Relaxed structures: RbMnVCl6

Films of RbMnVCl6 with (11-20) faces were cut to different thicknesses. Each has the bulk's composition, and bare surfaces. The in-plane lattice was held at the bulk's, and all atoms relaxed.

RbMnVCl6 (P312), spin-polarized, relaxed in PBEsol:
{"group": "P312", "cell": {"a": 6.307, "c": 7.3}, "sites": [["Cl", "6l", 0.3204, 0.028, 0.3134], ["Mn", "1f", "2/3", "1/3", 0.5], ["Rb", "1c", "1/3", "2/3", 0], ["V", "1b", 0, 0, 0.5]]}

The (11-20) surface of RbMnVCl6 (P312), 6.3 Å film, spin-polarized, relaxed in r2SCAN:
18
Lattice="7.3677 0 0 0 11.07 0 0 0 18.5952" pbc="T T F"
Cl 2.034 8.132 6.2
Cl 2.32 3.513 6.789
Cl 4.544 10.851 7.712
Cl 1.293 11.053 7.706
V 2.885 9.251 7.903
Mn 3.02 1.735 8.018
Rb 0.409 5.756 8.033
Cl 4.66 7.564 8.203
Cl 5.402 3.031 8.728
Cl 1.965 8.566 9.867
Cl 2.708 2.029 10.393
Rb 6.959 0.221 10.562
Mn 4.348 7.269 10.577
V 4.482 3.716 10.692
Cl 2.823 5.316 10.884
Cl 6.075 5.518 10.89
Cl 5.047 9.048 11.806
Cl 5.334 2.597 12.395

The (11-20) surface of RbMnVCl6 (P312), 6.3 Å film, spin-polarized, relaxed in PBEsol:
18
Lattice="7.2999 0 0 0 10.9245 0 0 0 18.5952" pbc="T T F"
Cl 2.002 8.029 6.251
Cl 2.264 3.423 6.788
Cl 4.492 10.727 7.688
Cl 1.284 10.901 7.759
V 2.867 9.136 7.934
Mn 2.986 1.714 8.045
Rb 0.452 5.673 8.057
Cl 4.618 7.485 8.21
Cl 5.312 2.996 8.699
Cl 1.988 8.459 9.896
Cl 2.682 2.023 10.385
Rb 6.847 0.211 10.538
Mn 4.314 7.176 10.55
V 4.433 3.673 10.661
Cl 6.016 5.439 10.837
Cl 2.808 5.265 10.907
Cl 5.036 8.886 11.807
Cl 5.298 2.567 12.345

The (11-20) surface of RbMnVCl6 (P312), 9.5 Å film, spin-polarized, relaxed in r2SCAN:
27
Lattice="7.3677 0 0 0 11.07 0 0 0 21.7488" pbc="T T F"
Cl 4.625 8.168 6.067
Cl 2.051 3.434 6.515
Cl 2.521 10.868 6.658
Mn 3.217 1.879 7.735
Rb 7.271 5.595 7.659
V 4.006 9.404 7.783
Cl 5.251 0.167 8.319
Cl 4.843 3.519 8.795
Cl 2.285 8.636 9.108
Cl 5.449 8.001 9.275
Cl 2.205 1.86 9.972
Cl 2.237 5.318 10.124
V 3.684 3.557 10.874
Mn 3.684 7.236 10.874
Rb 0 10.486 10.874
Cl 5.131 5.318 11.625
Cl 5.163 1.86 11.776
Cl 1.919 8.001 12.474
Cl 5.083 8.636 12.641
Cl 2.525 3.519 12.954
Cl 2.117 0.167 13.43
Mn 4.151 1.879 14.014
V 3.362 9.404 13.966
Rb 0.097 5.595 14.09
Cl 4.847 10.868 15.091
Cl 5.317 3.434 15.233
Cl 2.743 8.168 15.682

The (11-20) surface of RbMnVCl6 (P312), 9.5 Å film, spin-polarized, relaxed in PBEsol:
27
Lattice="7.2999 0 0 0 10.9245 0 0 0 21.7488" pbc="T T F"
Cl 4.548 8.119 6.106
Cl 1.976 3.346 6.535
Cl 2.495 10.734 6.751
Mn 3.141 1.877 7.8
Rb 7.197 5.406 7.793
V 3.975 9.293 7.843
Cl 5.203 0.18 8.339
Cl 4.757 3.459 8.775
Cl 2.275 8.536 9.152
Cl 5.385 7.908 9.272
Cl 2.157 1.836 9.993
Cl 2.199 5.268 10.16
V 3.65 3.509 10.874
Mn 3.65 7.131 10.874
Rb 0 10.378 10.874
Cl 5.1 5.268 11.588
Cl 5.143 1.836 11.756
Cl 1.915 7.908 12.476
Cl 5.024 8.536 12.596
Cl 2.542 3.459 12.973
Cl 2.097 0.18 13.41
Mn 4.159 1.877 13.949
V 3.325 9.293 13.906
Rb 0.103 5.406 13.955
Cl 4.805 10.734 14.998
Cl 5.324 3.346 15.214
Cl 2.752 8.119 15.643

The (11-20) surface of RbMnVCl6 (P312), 12.6 Å film, spin-polarized, relaxed in r2SCAN:
36
Lattice="7.3677 0 0 0 11.07 0 0 0 24.9024" pbc="T T F"
Cl 1.764 3.469 6.43
Cl 2.254 7.814 6.427
Cl 1.187 10.936 7.27
Cl 4.386 11.052 7.46
Mn 2.692 1.854 7.734
Rb 7.112 5.574 7.832
V 2.871 9.348 7.887
Cl 4.768 7.975 8.707
Cl 4.721 3.228 8.755
Cl 1.892 8.982 9.904
Rb 6.647 0.016 9.95
Cl 2.244 5.422 10.003
Cl 1.978 2.002 10.061
V 3.604 3.648 10.816
Mn 3.706 7.302 10.878
Cl 5.172 5.372 11.428
Cl 4.982 1.995 11.893
Cl 4.957 9.175 12.012
Cl 2.41 3.64 12.89
Cl 2.385 7.53 13.009
Cl 2.195 10.907 13.474
Mn 3.661 1.767 14.024
V 3.764 9.183 14.086
Cl 5.389 7.537 14.842
Cl 5.124 10.957 14.899
Cl 5.476 3.447 14.999
Rb 0.721 5.551 14.952
Cl 2.647 8.763 16.147
Cl 2.6 2.44 16.195
V 4.496 3.813 17.016
Rb 0.256 0.039 17.071
Mn 4.676 7.389 17.168
Cl 2.982 5.517 17.442
Cl 6.181 5.401 17.632
Cl 5.113 2.28 18.476
Cl 5.604 9.004 18.472

The (11-20) surface of RbMnVCl6 (P312), 12.6 Å film, spin-polarized, relaxed in PBEsol:
36
Lattice="7.2999 0 0 0 10.9245 0 0 0 24.9024" pbc="T T F"
Cl 2.276 7.782 6.428
Cl 1.754 3.393 6.55
Cl 1.231 10.815 7.35
Cl 4.375 10.902 7.519
Mn 2.729 1.843 7.845
V 2.871 9.23 7.938
Rb 7.032 5.413 7.992
Cl 4.695 7.859 8.738
Cl 4.686 3.174 8.785
Cl 1.869 8.841 9.909
Rb 6.615 0.041 9.988
Cl 2.251 5.358 10.032
Cl 1.992 1.969 10.127
V 3.597 3.594 10.867
Mn 3.674 7.193 10.906
Cl 5.152 5.323 11.417
Cl 4.943 1.951 11.917
Cl 4.853 9.101 11.962
Cl 2.447 3.639 12.94
Cl 2.357 7.413 12.985
Cl 2.148 10.785 13.486
Mn 3.626 1.731 13.997
V 3.703 9.057 14.035
Cl 5.308 7.432 14.775
Rb 0.685 5.504 14.915
Cl 5.049 10.82 14.871
Cl 5.431 3.378 14.994
Cl 2.614 8.636 16.117
Cl 2.605 2.397 16.164
Rb 0.268 10.875 16.911
V 4.429 3.768 16.964
Mn 4.571 7.305 17.057
Cl 2.925 5.44 17.384
Cl 6.068 5.352 17.552
Cl 5.546 8.855 18.352
Cl 5.024 2.32 18.474
